Crystal record: W2RuAl3 (P63/mmc)

W2RuAl3 was derived from Nb2RuAl3 (P63/mmc) by replacing Nb by W.

The geometry is from r2SCAN (our DFT code, 500 eV cutoff) under symmetry constraints. Single-point runs followed with the hybrid HSE06 (our DFT code).

Computing times, on virtual CPUs of a shared Intel Xeon server
Method | k-points | One run
r2SCAN (our DFT code) | 8×8×4 | 87 s on 1 CPU
MS1 (VASP) | 8×8×4 | not given
revTPSS (VASP) | 8×8×4 | not given
HSE06 (our DFT code) | 8×8×4 | 83 s on 6 CPUs
HSE12s+SOC (our DFT code) | 8×8×4 | 6.4 min on 16 CPUs
PBEsol+DMFT (w2dynamics) | 8×8×4 | not given
One run is the wall time to compute the 12-atom cell from scratch, at fixed geometry with those k-points, plus any analysis of its bands, orbitals and charges, which differs between methods. DMFT's k-points and times are for primitive cells, which can have fewer atoms, and one run covers its bands and all the iterations of its loop.

The resistivity is only the part that phonons cause in a perfect, ordered crystal, by the Boltzmann equation with harmonic phonons and no thermal expansion. In tests, half of 74 compounds measured 1.1 to 2 times r2SCAN's value, or 1.2 to 2.1 times PBEsol's, in part from their defects. A quarter measured more, carbides often several times as much, and a few about a third less than was computed. Spin-orbit coupling is left out, and can matter with W: in tests with Ta, W, Re, Ir and Pt, leaving it out put the resistivity 4 to 36% low. The mean over directions is the inverse of the mean conductivity, and is near a polycrystal's value. HSE06 tends to make a metal's bands too wide and its moments too large, so a GGA is often nearer to measurement. The density of states is a broadened average over interpolated bands, and can be 20% or more from the value at the Fermi level itself.

Property | r2SCAN | HSE06
Volume per atom (Å³) | 14.32 | n/a
Resistivity from phonons at 300 K (mean over directions), in μΩ cm | 35.5 | n/a
Density of states within 0.4 eV of E_F (states/eV per atom) | 0.45 | 0.37

It has no band gap in r2SCAN, and the states at the Fermi level are mainly W d and Ru d. It has none in HSE06 or HSE12s+SOC either. Dynamical mean-field theory (PBEsol+DMFT in w2dynamics; U = 4.7 eV and J = 0.62 eV on Ru d) describes the paramagnet at 600 K. Such results depend on U and J. The paramagnet is a Fermi liquid. It has a mass enhancement of 1.0 and no large unscreened d moment.

At 0 K, r2SCAN finds no imaginary vibration in a supercell of 96 atoms.

The crystal is hexagonal (P63/mmc). Its primitive cell in extended XYZ format, in Å:
12
Lattice="5.0708 0 0 -2.5354 4.3914 0 0 0 7.716" pbc="T T T"
Al 2.535 2.894 1.929
Al 0 1.498 5.787
Al -1.238 3.643 5.787
Al 3.774 0.749 1.929
Al 1.297 0.749 1.929
Al 1.238 3.643 5.787
W 0 2.928 0.577
W 2.535 1.464 7.139
W 2.535 1.464 4.435
W 0 2.928 3.281
Ru 0 0 0
Ru 0 0 3.858